Relaxed structures: ZnTe

A uniaxial stress strained ZnTe along [110]. Positive strain is tensile. The atoms and the rest of the lattice relaxed, so that the only stress is the imposed one.

ZnTe (F-43m), -1.5% uniaxial strain along [110], relaxed in PBE:
{"group": "Imm2", "cell": {"a": 4.304, "b": 4.371, "c": 6.227}, "sites": [["Te", "2b", 0, 0.5, 0.6712], ["Zn", "2a", 0, 0, 0.9188]]}

ZnTe (F-43m), -3% uniaxial strain along [110], relaxed in PBE:
{"group": "Imm2", "cell": {"a": 4.239, "b": 4.372, "c": 6.274}, "sites": [["Te", "2b", 0, 0.5, 0.6725], ["Zn", "2a", 0, 0, 0.9175]]}

ZnTe (F-43m), -4.5% uniaxial strain along [110], relaxed in PBE:
{"group": "Imm2", "cell": {"a": 4.173, "b": 4.374, "c": 6.321}, "sites": [["Te", "2b", 0, 0.5, 0.6738], ["Zn", "2a", 0, 0, 0.9162]]}

ZnTe (F-43m), -4.5% uniaxial strain along [110], other dimensions held, relaxed in PBE:
{"group": "Imm2", "cell": {"a": 4.173, "b": 4.37, "c": 6.18}, "sites": [["Te", "2b", 0, 0.5, 0.674], ["Zn", "2a", 0, 0, 0.916]]}
